Relaxed structures: Zr2V3Ir

In Zr2V3Ir, every V atom was replaced by Cr, Mo or Hf. Each began in the structure of Zr2V3Ir, and the atoms and the lattice relaxed within its symmetry.

Zr2V3Ir (R-3m), relaxed in optB88-vdW (VASP):
{"group": "R-3m", "cell": {"a": 5.169, "c": 12.858}, "sites": [["Ir", "3a", 0, 0, 0], ["V", "9d", 0, 0.5, 0.5], ["Zr", "6c", 0, 0, 0.3747]]}

Zr2V3Ir (R-3m), relaxed in r2SCAN+rVV10 (our DFT code):
{"group": "R-3m", "cell": {"a": 5.168, "c": 12.743}, "sites": [["Ir", "3a", 0, 0, 0], ["V", "9d", 0, 0.5, 0.5], ["Zr", "6c", 0, 0, 0.3747]]}

Zr2V3Ir (R-3m), relaxed in mBEEF (VASP):
{"group": "R-3m", "cell": {"a": 5.156, "c": 12.695}, "sites": [["Ir", "3a", 0, 0, 0], ["V", "9d", 0, 0.5, 0.5], ["Zr", "6c", 0, 0, 0.3744]]}

Zr2V3Ir (R-3m), relaxed in vdW-DF-cx (SIESTA):
{"group": "R-3m", "cell": {"a": 5.144, "c": 12.753}, "sites": [["Ir", "3a", 0, 0, 0], ["V", "9d", 0, 0.5, 0.5], ["Zr", "6c", 0, 0, 0.3745]]}

Zr2Cr3Ir (R-3m), relaxed in PBEsol (our DFT code):
{"group": "R-3m", "cell": {"a": 4.911, "c": 12.947}, "sites": [["Cr", "9d", 0, 0.5, 0.5], ["Ir", "3a", 0, 0, 0], ["Zr", "6c", 0, 0, 0.376]]}

Zr2Cr3Ir (R-3m), relaxed in r2SCAN+rVV10 (our DFT code):
{"group": "R-3m", "cell": {"a": 4.935, "c": 12.995}, "sites": [["Cr", "9d", 0, 0.5, 0.5], ["Ir", "3a", 0, 0, 0], ["Zr", "6c", 0, 0, 0.3761]]}

Zr2Cr3Ir (R-3m), relaxed in mBEEF (VASP):
{"group": "R-3m", "cell": {"a": 4.882, "c": 13.013}, "sites": [["Cr", "9d", 0, 0.5, 0.5], ["Ir", "3a", 0, 0, 0], ["Zr", "6c", 0, 0, 0.3767]]}

Zr2Cr3Ir (R-3m), relaxed in HSE06 (our DFT code):
{"group": "R-3m", "cell": {"a": 4.912, "c": 13.017}, "sites": [["Cr", "9d", 0, 0.5, 0.5], ["Ir", "3a", 0, 0, 0], ["Zr", "6c", 0, 0, 0.3765]]}

Zr2Mo3Ir (R-3m), relaxed in PBEsol (our DFT code):
{"group": "R-3m", "cell": {"a": 5.171, "c": 13.516}, "sites": [["Ir", "3a", 0, 0, 0], ["Mo", "9d", 0, 0.5, 0.5], ["Zr", "6c", 0, 0, 0.3731]]}

Zr2Mo3Ir (R-3m), relaxed in r2SCAN+rVV10 (our DFT code):
{"group": "R-3m", "cell": {"a": 5.194, "c": 13.587}, "sites": [["Ir", "3a", 0, 0, 0], ["Mo", "9d", 0, 0.5, 0.5], ["Zr", "6c", 0, 0, 0.3731]]}

Zr2Mo3Ir (R-3m), relaxed in mBEEF (VASP):
{"group": "R-3m", "cell": {"a": 5.171, "c": 13.537}, "sites": [["Ir", "3a", 0, 0, 0], ["Mo", "9d", 0, 0.5, 0.5], ["Zr", "6c", 0, 0, 0.3731]]}

Zr2Mo3Ir (R-3m), relaxed in HSE06 (our DFT code):
{"group": "R-3m", "cell": {"a": 5.188, "c": 13.55}, "sites": [["Ir", "3a", 0, 0, 0], ["Mo", "9d", 0, 0.5, 0.5], ["Zr", "6c", 0, 0, 0.373]]}

Zr2Hf3Ir (R-3m), relaxed in optB88-vdW (VASP):
{"group": "R-3m", "cell": {"a": 5.957, "c": 12.443}, "sites": [["Hf", "9d", 0, 0.5, 0.5], ["Ir", "3a", 0, 0, 0], ["Zr", "6c", 0, 0, 0.3785]]}

Zr2Hf3Ir (R-3m), relaxed in r2SCAN+rVV10 (our DFT code):
{"group": "R-3m", "cell": {"a": 5.939, "c": 12.398}, "sites": [["Hf", "9d", 0, 0.5, 0.5], ["Ir", "3a", 0, 0, 0], ["Zr", "6c", 0, 0, 0.3784]]}

Zr2Hf3Ir (R-3m), relaxed in mBEEF (VASP):
{"group": "R-3m", "cell": {"a": 5.887, "c": 12.323}, "sites": [["Hf", "9d", 0, 0.5, 0.5], ["Ir", "3a", 0, 0, 0], ["Zr", "6c", 0, 0, 0.3779]]}

Zr2Hf3Ir (R-3m), relaxed in HSEsol (our DFT code):
{"group": "R-3m", "cell": {"a": 5.927, "c": 12.3}, "sites": [["Hf", "9d", 0, 0.5, 0.5], ["Ir", "3a", 0, 0, 0], ["Zr", "6c", 0, 0, 0.3788]]}

Zr2Hf3Ir (R-3m), relaxed in HSE06 (our DFT code):
{"group": "R-3m", "cell": {"a": 5.987, "c": 12.38}, "sites": [["Hf", "9d", 0, 0.5, 0.5], ["Ir", "3a", 0, 0, 0], ["Zr", "6c", 0, 0, 0.3793]]}

Zr2Hf3Ir (R-3m), relaxed in vdW-DF-cx (SIESTA):
{"group": "R-3m", "cell": {"a": 5.898, "c": 12.441}, "sites": [["Hf", "9d", 0, 0.5, 0.5], ["Ir", "3a", 0, 0, 0], ["Zr", "6c", 0, 0, 0.3779]]}

Zr2Cr3Ir (R-3m), held on the lattice of Zr2V3Ir, relaxed in r2SCAN (our DFT code):
{"group": "R-3m", "cell": {"a": 5.183, "c": 12.771}, "sites": [["Cr", "9d", 0, 0.5, 0.5], ["Ir", "3a", 0, 0, 0], ["Zr", "6c", 0, 0, 0.3745]]}

Zr2Cr3Ir (R-3m), held on the lattice of Zr2V3Ir, relaxed in PBEsol (our DFT code):
{"group": "R-3m", "cell": {"a": 5.127, "c": 12.724}, "sites": [["Cr", "9d", 0, 0.5, 0.5], ["Ir", "3a", 0, 0, 0], ["Zr", "6c", 0, 0, 0.3745]]}

Zr2Cr3Ir (R-3m), held on the lattice of Zr2V3Ir, relaxed in r2SCAN+rVV10 (our DFT code):
{"group": "R-3m", "cell": {"a": 5.167, "c": 12.749}, "sites": [["Cr", "9d", 0, 0.5, 0.5], ["Ir", "3a", 0, 0, 0], ["Zr", "6c", 0, 0, 0.3746]]}

Zr2Cr3Ir (R-3m), held on the lattice of Zr2V3Ir, relaxed in mBEEF (VASP):
{"group": "R-3m", "cell": {"a": 5.156, "c": 12.696}, "sites": [["Cr", "9d", 0, 0.5, 0.5], ["Ir", "3a", 0, 0, 0], ["Zr", "6c", 0, 0, 0.374]]}

Zr2Cr3Ir (R-3m), held on the lattice of Zr2V3Ir, relaxed in HSE06 (our DFT code):
{"group": "R-3m", "cell": {"a": 5.17, "c": 12.684}, "sites": [["Cr", "9d", 0, 0.5, 0.5], ["Ir", "3a", 0, 0, 0], ["Zr", "6c", 0, 0, 0.3738]]}
